Tetragonal CaInAlSe4 from first principles

This crystal was built from MgInAlSe4 (I-4) by replacing Mg by Ca.

Method
HSE06: hybrid DFT (VASP), gave the structure
r2SCAN: meta-GGA DFT (VASP), relaxed for itself
SevenNet-0: machine-learned potential, relaxed for itself
CAM-B3LYP: hybrid DFT (VASP), at the HSE06 geometry

Computing times, on virtual CPUs of a shared AMD EPYC server
Method | k-points | One run
HSE06 (VASP) | 3×3×3 | 3.3 min on 16 CPUs
r2SCAN (VASP) | 6×6×6 | 3.9 min on 8 CPUs
CAM-B3LYP (VASP) | 3×3×3 | 7.5 min on 6 CPUs
HSE06+BSE (VASP) | 6×6×6 | 87 min on 16 CPUs
SevenNet-0 | n/a | under 1 s on 1 CPU
One run is the wall time to compute the 7-atom cell from scratch, at fixed geometry with those k-points, plus any analysis of its bands, orbitals and charges, which differs between methods. Semilocal runs correct the energies, forces and stresses of HSE06 (VASP) for a coarse k-mesh, and a single run's time leaves them out. The time of a method with +BSE in its name includes its semilocal bands and screening, but not the run whose gap it borrows.

The cell's proportions changed by 44% as it relaxed. CAM-B3LYP is a long-range-corrected hybrid that was made for molecules, and leaves out a solid's screening. CAM-B3LYP typically makes a semiconductor's gap 2.5 eV too wide. The HSE06 k-mesh is coarse, which can put its gap about 0.05 eV off.

Structure
data_CaInAlSe4
_symmetry_space_group_name_H-M 'I-4'
_symmetry_Int_Tables_number 82
_cell_length_a 6.636
_cell_length_b 6.636
_cell_length_c 9.502
_cell_angle_alpha 90
_cell_angle_beta 90
_cell_angle_gamma 90
loop_
_atom_site_label
_atom_site_fract_x
_atom_site_fract_y
_atom_site_fract_z
Ca1 0 0 0
Al1 0.5 0 0.25
Se1 0.248 0.2119 0.351
In1 0 0 0.5

Ca has 4 Se at 2.91 Å; Al has 4 Se at 2.39 Å; In has 4 Se at 2.59 Å.

Properties
Property | HSE06 | r2SCAN | SevenNet-0 | CAM-B3LYP
Band gap (eV) | 3.28 | 2.88 | n/a | 5.90
Formation energy (eV/atom) | −1.192 | −1.230 | −1.037 | n/a
Volume per atom (Å³) | 29.89 | 29.32 | 31.37 | n/a
Bulk modulus (GPa) | n/a | n/a | 21 | n/a

In HSE06 the gap is indirect. Excitons were added by the Bethe-Salpeter equation (HSE06+BSE, in VASP), on r2SCAN bands moved rigidly to the gap of HSE06. The equation's k-mesh and limited bands can put its refractive index 5% off, or 10% near the absorption edge. HSE06's gap is often 1 to 3 eV too narrow in a wide-gap crystal, and about 1 eV in a thin film, which puts the excitons too low by as much, and an index up to 15% too high. In HSE06+BSE, the mean refractive index at 589 nm is 2.62.

Stability
At 0 K, SevenNet-0 finds it unstable, with imaginary vibration in a supercell of 56 atoms (down to 29i cm⁻¹).